Crystal record: TaNbW8Mo2 (P-1)

TaNbW8Mo2 was modelled from NbW4Mo (C2/m) by replacing 50% of the Nb by Ta in an ordered pattern.

Method
The DFT code relaxed the cell in r2SCAN, with the DFT code's soft PAW datasets, plane waves to 500 eV, Gaussian smearing of 0.1 eV. A copy was also relaxed with the hybrid HSE06, PBEsol and the machine-learned potential SevenNet-l3i5.

Computing times, on virtual CPUs of a shared AMD EPYC server
Method | k-points | One run
r2SCAN | 7×7×5 | 2.2 min on 2 CPUs
PBEsol | 7×7×5 | 2 min on 1 CPU
r2SCAN+SOC | 7×7×5 | 2.8 min on 8 CPUs
HSE06 | 7×7×5 | 1.7 min on 12 CPUs
SevenNet-l3i5 | n/a | under 1 s on 1 CPU
One run is the wall time to compute the 12-atom cell from scratch, at fixed geometry with those k-points, plus any analysis of its bands, orbitals and charges, which differs between methods.

HSE06 tends to make a metal's bands too wide and its moments too large, so a GGA is often nearer to measurement. The density of states is a broadened average over interpolated bands, and can be 20% or more from the value at the Fermi level itself.

Structure
The crystal is triclinic (P-1). Its primitive cell in POSCAR format:
TaNbW8Mo2
1.0
-2.2522 2.75 -3.9037
2.2508 -2.7586 -3.9031
-4.5046 -5.5099 -0.001
Ta Nb Mo W
1 1 2 8
Direct
0 0 0
0.5 0.5 0.5
0.25 0.75 0.7497
0.75 0.25 0.2503
0.8356 0.5033 0.8333
0.3353 0.0018 0.3337
0.1644 0.4967 0.1667
0.6647 0.9982 0.6663
0.5799 0.7486 0.0834
0.0812 0.2479 0.5844
0.4201 0.2514 0.9166
0.9188 0.7521 0.4156

Stability
At 0 K, r2SCAN finds no imaginary vibration at the zone centre.

Properties
Formation energy (eV/atom): r2SCAN gives −0.068, HSE06 gives −0.074, PBEsol gives −0.069, SevenNet-l3i5 gives −0.073
Volume per atom (Å³): r2SCAN gives 16.14, HSE06 gives 16.02, PBEsol gives 15.89, SevenNet-l3i5 gives 16.37
Bulk modulus (GPa): PBEsol gives 294, SevenNet-l3i5 gives 289
Density of states within 0.4 eV of E_F (states/eV per atom): r2SCAN gives 0.38, HSE06 gives 0.31, PBEsol gives 0.42
Shear modulus (GPa): PBEsol gives 137, SevenNet-l3i5 gives 76
Debye temperature from elasticity (K): PBEsol gives 377, SevenNet-l3i5 gives 286

It has no band gap in r2SCAN. It has none in HSE06 either.